Relaxed structures: AgCu3Al12

In AgCu3Al12, one Cu atom in 6 (next to 4 Ag and 8 Al) was replaced by Mn or Fe. All runs used one cell of 32 atoms, in which the atoms and the lattice relaxed.

AgCu3Al12 (Fmmm), relaxed in PBEsol:
{"group": "Fmmm", "cell": {"a": 5.607, "b": 5.609, "c": 30.688}, "sites": [["Ag", "4a", 0, 0, 0], ["Al", "8i", 0, 0, 0.1277], ["Al", "8i", 0, 0, 0.3726], ["Al", "16j", 0.25, 0.25, 0.06], ["Al", "16j", 0.25, 0.25, 0.1958], ["Cu", "4b", 0, 0, 0.5], ["Cu", "8i", 0, 0, 0.25]]}

AgCu3Al12 (Fmmm), relaxed in HSE03:
{"group": "Fmmm", "cell": {"a": 5.63, "b": 5.635, "c": 31.067}, "sites": [["Ag", "4a", 0, 0, 0], ["Al", "8i", 0, 0, 0.1278], ["Al", "8i", 0, 0, 0.3726], ["Al", "16j", 0.25, 0.25, 0.0609], ["Al", "16j", 0.25, 0.25, 0.195], ["Cu", "4b", 0, 0, 0.5], ["Cu", "8i", 0, 0, 0.2501]]}

Mn substituting for Cu (next to 4 Ag and 8 Al) in AgCu3Al12 (Fmmm), 1 in 6, spin-polarized, relaxed in r2SCAN:
{"group": "Cmmm", "cell": {"a": 5.583, "b": 30.907, "c": 5.598}, "sites": [["Ag", "2a", 0, 0, 0], ["Ag", "2c", 0, 0.5, 0.5], ["Al", "4i", 0, 0.1286, 0], ["Al", "4i", 0, 0.3721, 0], ["Al", "4j", 0, 0.1284, 0.5], ["Al", "4j", 0, 0.3714, 0.5], ["Al", "16r", 0.2489, 0.3045, 0.2493], ["Al", "16r", 0.2498, 0.0615, 0.2504], ["Cu", "2b", 0, 0.5, 0], ["Cu", "4i", 0, 0.2499, 0], ["Cu", "4j", 0, 0.2493, 0.5], ["Mn", "2d", 0, 0, 0.5]]}

Mn substituting for Cu (next to 4 Ag and 8 Al) in AgCu3Al12 (Fmmm), 1 in 6, spin-polarized, relaxed in PBEsol:
{"group": "Cmmm", "cell": {"a": 5.602, "b": 30.758, "c": 5.591}, "sites": [["Ag", "2a", 0, 0, 0], ["Ag", "2c", 0, 0.5, 0.5], ["Al", "4i", 0, 0.1276, 0], ["Al", "4i", 0, 0.3733, 0], ["Al", "4j", 0, 0.1279, 0.5], ["Al", "4j", 0, 0.3725, 0.5], ["Al", "16r", 0.2474, 0.0596, 0.2528], ["Al", "16r", 0.2488, 0.3045, 0.249], ["Cu", "2b", 0, 0.5, 0], ["Cu", "4i", 0, 0.2501, 0], ["Cu", "4j", 0, 0.2493, 0.5], ["Mn", "2d", 0, 0, 0.5]]}

Mn substituting for Cu (next to 4 Ag and 8 Al) in AgCu3Al12 (Fmmm), 1 in 6, spin-polarized, relaxed in r2SCAN+rVV10:
{"group": "Cmmm", "cell": {"a": 5.58, "b": 30.862, "c": 5.581}, "sites": [["Ag", "2a", 0, 0, 0], ["Ag", "2c", 0, 0.5, 0.5], ["Al", "4i", 0, 0.1285, 0], ["Al", "4i", 0, 0.3721, 0], ["Al", "4j", 0, 0.1284, 0.5], ["Al", "4j", 0, 0.3715, 0.5], ["Al", "16r", 0.2489, 0.3044, 0.2493], ["Al", "16r", 0.2497, 0.0614, 0.2503], ["Cu", "2b", 0, 0.5, 0], ["Cu", "4i", 0, 0.25, 0], ["Cu", "4j", 0, 0.2494, 0.5], ["Mn", "2d", 0, 0, 0.5]]}

Mn substituting for Cu (next to 4 Ag and 8 Al) in AgCu3Al12 (Fmmm), 1 in 6, spin-polarized, relaxed in HSE06:
{"group": "Cmmm", "cell": {"a": 5.636, "b": 31.273, "c": 5.637}, "sites": [["Ag", "2a", 0, 0, 0], ["Ag", "2c", 0, 0.5, 0.5], ["Al", "4i", 0, 0.129, 0], ["Al", "4i", 0, 0.3718, 0], ["Al", "4j", 0, 0.1285, 0.5], ["Al", "4j", 0, 0.3711, 0.5], ["Al", "16r", 0.2489, 0.3045, 0.2493], ["Al", "16r", 0.2489, 0.4378, 0.249], ["Cu", "2b", 0, 0.5, 0], ["Cu", "4i", 0, 0.25, 0], ["Cu", "4j", 0, 0.2493, 0.5], ["Mn", "2d", 0, 0, 0.5]]}

Mn substituting for Cu (next to 4 Ag and 8 Al) in AgCu3Al12 (Fmmm), 1 in 6, spin-polarized, relaxed in HSE03:
{"group": "Cmmm", "cell": {"a": 5.64, "b": 31.279, "c": 5.642}, "sites": [["Ag", "2a", 0, 0, 0], ["Ag", "2c", 0, 0.5, 0.5], ["Al", "4i", 0, 0.129, 0], ["Al", "4i", 0, 0.3718, 0], ["Al", "4j", 0, 0.1285, 0.5], ["Al", "4j", 0, 0.3711, 0.5], ["Al", "16r", 0.249, 0.3045, 0.2494], ["Al", "16r", 0.249, 0.4377, 0.2491], ["Cu", "2b", 0, 0.5, 0], ["Cu", "4i", 0, 0.25, 0], ["Cu", "4j", 0, 0.2493, 0.5], ["Mn", "2d", 0, 0, 0.5]]}

Fe substituting for Cu (next to 4 Ag and 8 Al) in AgCu3Al12 (Fmmm), 1 in 6, relaxed in r2SCAN:
{"group": "Cmmm", "cell": {"a": 5.566, "b": 30.704, "c": 5.565}, "sites": [["Ag", "2a", 0, 0, 0], ["Ag", "2c", 0, 0.5, 0.5], ["Al", "4i", 0, 0.1265, 0], ["Al", "4i", 0, 0.3745, 0], ["Al", "4j", 0, 0.1275, 0.5], ["Al", "4j", 0, 0.3734, 0.5], ["Al", "16r", 0.2443, 0.0588, 0.2558], ["Al", "16r", 0.2496, 0.3055, 0.2493], ["Cu", "2b", 0, 0.5, 0], ["Cu", "4i", 0, 0.2503, 0], ["Cu", "4j", 0, 0.2498, 0.5], ["Fe", "2d", 0, 0, 0.5]]}

Fe substituting for Cu (next to 4 Ag and 8 Al) in AgCu3Al12 (Fmmm), 1 in 6, relaxed in PBEsol:
{"group": "Cmmm", "cell": {"a": 5.584, "b": 30.647, "c": 5.58}, "sites": [["Ag", "2a", 0, 0, 0], ["Ag", "2c", 0, 0.5, 0.5], ["Al", "4i", 0, 0.1264, 0], ["Al", "4i", 0, 0.3745, 0], ["Al", "4j", 0, 0.1273, 0.5], ["Al", "4j", 0, 0.3735, 0.5], ["Al", "16r", 0.2445, 0.0583, 0.2555], ["Al", "16r", 0.2496, 0.3051, 0.2493], ["Cu", "2b", 0, 0.5, 0], ["Cu", "4i", 0, 0.2504, 0], ["Cu", "4j", 0, 0.2498, 0.5], ["Fe", "2d", 0, 0, 0.5]]}

Fe substituting for Cu (next to 4 Ag and 8 Al) in AgCu3Al12 (Fmmm), 1 in 6, relaxed in r2SCAN+rVV10:
{"group": "Cmmm", "cell": {"a": 5.556, "b": 30.643, "c": 5.554}, "sites": [["Ag", "2a", 0, 0, 0], ["Ag", "2c", 0, 0.5, 0.5], ["Al", "4i", 0, 0.1265, 0], ["Al", "4i", 0, 0.3744, 0], ["Al", "4j", 0, 0.1275, 0.5], ["Al", "4j", 0, 0.3734, 0.5], ["Al", "16r", 0.2445, 0.0588, 0.2555], ["Al", "16r", 0.2496, 0.3055, 0.2493], ["Cu", "2b", 0, 0.5, 0], ["Cu", "4i", 0, 0.2503, 0], ["Cu", "4j", 0, 0.2498, 0.5], ["Fe", "2d", 0, 0, 0.5]]}

Fe substituting for Cu (next to 4 Ag and 8 Al) in AgCu3Al12 (Fmmm), 1 in 6, relaxed in HSE06:
{"group": "Cmmm", "cell": {"a": 5.597, "b": 30.938, "c": 5.606}, "sites": [["Ag", "2a", 0, 0, 0], ["Ag", "2c", 0, 0.5, 0.5], ["Al", "4i", 0, 0.126, 0], ["Al", "4i", 0, 0.3755, 0], ["Al", "4j", 0, 0.1273, 0.5], ["Al", "4j", 0, 0.3738, 0.5], ["Al", "16r", 0.2427, 0.058, 0.2574], ["Al", "16r", 0.2498, 0.306, 0.2493], ["Cu", "2b", 0, 0.5, 0], ["Cu", "4i", 0, 0.2505, 0], ["Cu", "4j", 0, 0.2499, 0.5], ["Fe", "2d", 0, 0, 0.5]]}

Fe substituting for Cu (next to 4 Ag and 8 Al) in AgCu3Al12 (Fmmm), 1 in 6, relaxed in HSE03:
{"group": "Cmmm", "cell": {"a": 5.603, "b": 30.917, "c": 5.613}, "sites": [["Ag", "2a", 0, 0, 0], ["Ag", "2c", 0, 0.5, 0.5], ["Al", "4i", 0, 0.126, 0], ["Al", "4i", 0, 0.3754, 0], ["Al", "4j", 0, 0.1273, 0.5], ["Al", "4j", 0, 0.3738, 0.5], ["Al", "16r", 0.2428, 0.0581, 0.2573], ["Al", "16r", 0.2497, 0.306, 0.2492], ["Cu", "2b", 0, 0.5, 0], ["Cu", "4i", 0, 0.2505, 0], ["Cu", "4j", 0, 0.2499, 0.5], ["Fe", "2d", 0, 0, 0.5]]}
